Trigonal Ti2NbN2 from first principles

This crystal was derived from Hf2ZrN2 (R3m; itself made from Hf3N2 by substitution) by replacing Zr by Nb, then replacing Hf by Ti.

How was it computed?
PBE: plane-wave DFT (VASP), gave the structure
PET-OMAD-S: machine-learned potential, relaxed for itself

Computing times, on virtual CPUs of a shared server
Method | k-points | One run
PBE (VASP) | 14×14×14 | 4.4 min on 2 CPUs
r2SCAN (VASP) | 14×14×14 | 7.2 min on 4 CPUs
PET-OMAD-S | n/a | under 1 s on 1 CPU
One run is the wall time to compute the 5-atom cell from scratch, at fixed geometry with those k-points, plus any analysis of its bands, orbitals and charges, which differs between methods.

The density of states is a broadened average over interpolated bands, and can be 20% or more from the value at the Fermi level itself.

What does the calculation predict?
Formation energy (eV/atom): PBE gives −1.347, PET-OMAD-S gives −1.533
Volume per atom (Å³): PBE gives 11.65, PET-OMAD-S gives 11.30
Bulk modulus (GPa): PET-OMAD-S gives 219
Density of states at E_F (states/eV per atom): PBE gives 0.42

It has no band gap in PBE, and the states at the Fermi level are mainly Ti d and Nb d.

What is known of its stability?
At 0 K, PET-OMAD-S finds no imaginary vibration in a supercell of 80 atoms.

Where are the atoms?
data_Ti2NbN2
_symmetry_space_group_name_H-M 'R3m'
_symmetry_Int_Tables_number 160
_cell_length_a 3.034
_cell_length_b 3.034
_cell_length_c 21.929
_cell_angle_alpha 90
_cell_angle_beta 90
_cell_angle_gamma 120
loop_
_atom_site_label
_atom_site_fract_x
_atom_site_fract_y
_atom_site_fract_z
N1 0 0 0.3882
N2 0 0 0.6094
Nb1 0 0 0.7797
Ti1 0 0 0.2235
Ti2 0 0 0.9991